Relaxed structures: IrNi7

In IrNi7, one Ni atom in 28 (next to 2 Ir and 10 Ni) was replaced by Co, Zn or Ag. All runs used one cell of 32 atoms, in which the atoms and the lattice relaxed.

Co substituting for Ni (next to 2 Ir and 10 Ni) in IrNi7 (Fm-3m), 1 in 28, spin-polarized, relaxed in PBEsol:
{"group": "Cmmm", "cell": {"a": 9.963, "b": 9.966, "c": 7.061}, "sites": [["Co", "2b", 0, 0.5, 0], ["Ir", "4g", 0.2499, 0.5, 0], ["Ir", "4j", 0, 0.2501, 0.5], ["Ni", "2a", 0, 0, 0], ["Ni", "2c", 0, 0.5, 0.5], ["Ni", "2d", 0, 0, 0.5], ["Ni", "4e", 0.25, 0.25, 0], ["Ni", "4f", 0.25, 0.25, 0.5], ["Ni", "4h", 0.2497, 0.5, 0.5], ["Ni", "4i", 0, 0.2513, 0], ["Ni", "16r", 0.1243, 0.3753, 0.2496], ["Ni", "16r", 0.1251, 0.1251, 0.25]]}

Co substituting for Ni (next to 2 Ir and 10 Ni) in IrNi7 (Fm-3m), 1 in 28, spin-polarized, relaxed in HSE06 (doubtful):
{"group": "Cmmm", "cell": {"a": 10.168, "b": 10.222, "c": 7.238}, "sites": [["Co", "2b", 0, 0.5, 0], ["Ir", "4g", 0.2477, 0.5, 0], ["Ir", "4j", 0, 0.2488, 0.5], ["Ni", "2a", 0, 0, 0], ["Ni", "2c", 0, 0.5, 0.5], ["Ni", "2d", 0, 0, 0.5], ["Ni", "4e", 0.25, 0.25, 0], ["Ni", "4f", 0.25, 0.25, 0.5], ["Ni", "4h", 0.2496, 0, 0.5], ["Ni", "4i", 0, 0.2478, 0], ["Ni", "16r", 0.1243, 0.374, 0.2522], ["Ni", "16r", 0.1258, 0.1246, 0.2497]]}

Zn substituting for Ni (next to 2 Ir and 10 Ni) in IrNi7 (Fm-3m), 1 in 28, spin-polarized, relaxed in PBEsol:
{"group": "Cmmm", "cell": {"a": 9.985, "b": 9.996, "c": 7.065}, "sites": [["Ir", "4h", 0.2492, 0, 0.5], ["Ir", "4i", 0, 0.2537, 0], ["Ni", "2b", 0, 0.5, 0], ["Ni", "2c", 0, 0.5, 0.5], ["Ni", "2d", 0, 0, 0.5], ["Ni", "4e", 0.25, 0.25, 0], ["Ni", "4f", 0.25, 0.25, 0.5], ["Ni", "4g", 0.2474, 0.5, 0], ["Ni", "4j", 0, 0.2497, 0.5], ["Ni", "16r", 0.1251, 0.3752, 0.2515], ["Ni", "16r", 0.1261, 0.1265, 0.251], ["Zn", "2a", 0, 0, 0]]}

Zn substituting for Ni (next to 2 Ir and 10 Ni) in IrNi7 (Fm-3m), 1 in 28, spin-polarized, relaxed in HSE06 (doubtful):
{"group": "Cmmm", "cell": {"a": 10.161, "b": 10.248, "c": 7.245}, "sites": [["Ir", "4g", 0.2489, 0, 0], ["Ir", "4j", 0, 0.25, 0.5], ["Ni", "2a", 0, 0, 0], ["Ni", "2c", 0, 0.5, 0.5], ["Ni", "2d", 0, 0, 0.5], ["Ni", "4e", 0.25, 0.25, 0], ["Ni", "4f", 0.25, 0.25, 0.5], ["Ni", "4h", 0.2499, 0, 0.5], ["Ni", "4i", 0, 0.249, 0], ["Ni", "16r", 0.1248, 0.1253, 0.251], ["Ni", "16r", 0.1262, 0.3732, 0.253], ["Zn", "2b", 0, 0.5, 0]]}

Ag substituting for Ni (next to 2 Ir and 10 Ni) in IrNi7 (Fm-3m), 1 in 28, spin-polarized, relaxed in PBEsol:
{"group": "Cmmm", "cell": {"a": 10.017, "b": 10.086, "c": 7.063}, "sites": [["Ag", "2a", 0, 0, 0], ["Ir", "4h", 0.249, 0, 0.5], ["Ir", "4i", 0, 0.2579, 0], ["Ni", "2b", 0, 0.5, 0], ["Ni", "2c", 0, 0.5, 0.5], ["Ni", "2d", 0, 0, 0.5], ["Ni", "4e", 0.25, 0.25, 0], ["Ni", "4f", 0.25, 0.25, 0.5], ["Ni", "4g", 0.2436, 0.5, 0], ["Ni", "4j", 0, 0.251, 0.5], ["Ni", "16r", 0.1249, 0.3761, 0.2521], ["Ni", "16r", 0.1275, 0.13, 0.2544]]}

Ag substituting for Ni (next to 2 Ir and 10 Ni) in IrNi7 (Fm-3m), 1 in 28, spin-polarized, relaxed in HSE06 (doubtful):
{"group": "Cmmm", "cell": {"a": 10.295, "b": 10.296, "c": 7.231}, "sites": [["Ag", "2b", 0, 0.5, 0], ["Ir", "4g", 0.2417, 0, 0], ["Ir", "4j", 0, 0.2513, 0.5], ["Ni", "2a", 0, 0, 0], ["Ni", "2c", 0, 0.5, 0.5], ["Ni", "2d", 0, 0, 0.5], ["Ni", "4e", 0.25, 0.25, 0], ["Ni", "4f", 0.25, 0.25, 0.5], ["Ni", "4h", 0.2497, 0, 0.5], ["Ni", "4i", 0, 0.2448, 0], ["Ni", "16r", 0.1231, 0.1237, 0.2515], ["Ni", "16r", 0.131, 0.373, 0.2541]]}
